Crystal record: MgHf2Zn (P4mm)

MgHf2Zn was built from MgSc2Zn (P4mm) by replacing Sc by Hf.

The DFT code relaxed the cell in r2SCAN, with the DFT code's soft PAW datasets, plane waves to 500 eV, Gaussian smearing of 0.1 eV. A copy was also relaxed with the hybrid HSE06.

Computing times, on virtual CPUs of a shared AMD EPYC server
Method | k-points | One run
r2SCAN | 12×12×5 | 49 s on 1 CPU
r2SCAN+SOC | 12×12×5 | 1.7 min on 1 CPU
HSE06 | 10×10×4 | 48 s on 4 CPUs
HSEsol+SOC | 10×10×4 | 2.4 min on 12 CPUs
One run is the wall time to compute the 4-atom cell from scratch, at fixed geometry with those k-points, plus any analysis of its bands, orbitals and charges, which differs between methods.

The plasma energy is the unscreened one, from the bands' slopes on the Fermi surface, which was sampled on a fine grid of its own, and not on the k-mesh. It is not the plasmon's energy, which is shifted by transitions between bands. Among metals that have been measured, Drude fits to optical data mostly come within 10% of such values for simple and noble metals. They are up to about 40% lower for transition metals and their compounds, and lower still for strongly correlated ones. The mean over directions is a root mean square. Spin-orbit coupling can matter with Hf: in tests on metals with 5d elements, it lowered the plasma energy by 5% typically and 17% at most. The resistivity is only the part that phonons cause in a perfect, ordered crystal, by the Boltzmann equation with harmonic phonons and no thermal expansion. In tests, half of 74 compounds measured 1.1 to 2 times r2SCAN's value, or 1.2 to 2.1 times PBEsol's, in part from their defects. A quarter measured more, carbides often several times as much, and a few about a third less than was computed. Spin-orbit coupling is left out, and can matter with Hf: in tests with Ta, W, Re, Ir and Pt, leaving it out put the resistivity 4 to 36% low. The mean over directions is the inverse of the mean conductivity, and is near a polycrystal's value. HSE06 tends to make a metal's bands too wide and its moments too large, so a GGA is often nearer to measurement.

The crystal is tetragonal (P4mm). Its primitive cell in extended XYZ format, in Å:
4
Lattice="3.1551 0 0 0 3.1551 0 0 0 8.0184" pbc="T T T"
Mg 0 0 4.569
Hf 0 0 0.084
Hf 1.578 1.578 2.189
Zn 1.578 1.578 6.253

Formation energy (eV/atom): r2SCAN gives −0.098, HSE06 gives −0.093
Volume per atom (Å³): r2SCAN gives 19.96, HSE06 gives 20.38
Resistivity from phonons at 300 K (mean over directions), in μΩ cm: r2SCAN gives 35.0
Drude plasma energy (mean over directions), in eV: r2SCAN gives 4.16

It has no band gap in r2SCAN, and the states at the Fermi level are mainly Hf d. It has none in HSE06 or HSEsol+SOC either. PBEsol in a DFT program disagrees on the resistivity from phonons at 300 K (mean over directions), giving 50.4 μΩ cm.

At 0 K, r2SCAN finds no imaginary vibration in a supercell of 128 atoms.